Monoclinic CdSnI4 from first principles

CdSnI4 was derived from PbSnCl4 (C2/m; itself made from PbI2 by substitution) by replacing Pb by Cd, then replacing Cl by I.

Quantum ESPRESSO relaxed the cell in rev-vdW-DF2, with SPMS 1.0 norm-conserving PBE pseudopotentials, cutoffs of 80 Ry for the orbitals and 320 Ry for the density, and Gaussian smearing of 0.02 eV. That geometry also served for the hybrid HSE06@PBE (GPAW) and GLLB-SC (GPAW).

Computing times, on virtual CPUs of a shared server
Method | k-points | One run
rev-vdW-DF2 (Quantum ESPRESSO) | 6×6×3 | not given
GLLB-SC (GPAW) | 6×6×3 | 2.5 min on 2 CPUs
HSE06@PBE (GPAW) | 3×3×2 | 1.8 min on 2 CPUs
One run is the wall time to compute the 6-atom cell from scratch, at fixed geometry with those k-points, plus any analysis of its bands, orbitals and charges, which differs between methods.

The HSE06@PBE k-mesh misses a band edge, which was reached by a step of 0.23 eV along the rev-vdW-DF2 bands. Spin-orbit coupling is left out of the properties listed below, though the crystal holds I. The formation energy's elemental references include the I2 molecule.

Property | Method and value
Band gap (eV) | rev-vdW-DF2 gives 1.53, HSE06@PBE gives 2.27, GLLB-SC gives 2.41
Formation energy (eV/atom) | rev-vdW-DF2 gives −0.831
Volume per atom (Å³) | rev-vdW-DF2 gives 38.46
Harmonic-mean electron mass (m_e) | GLLB-SC gives 0.796

In rev-vdW-DF2 the gap is indirect; the valence edge is mainly I p and Sn s; the conduction edge is mainly Cd s and I p.

At 0 K, local-orbital LDA in the program CP2K finds no imaginary vibration at the zone centre.

The crystal is monoclinic (C2/m). Its primitive cell in POSCAR format:
CdSnI4
1.0
7.0467 -2.1765 -0.0184
7.0467 2.1765 -0.0184
-1.3772 0 7.526
I Sn Cd
4 1 1
Direct
0.867 0.867 0.6397
0.6267 0.6267 0.8898
0.3733 0.3733 0.1102
0.133 0.133 0.3603
0.5 0.5 0.5
0 0 0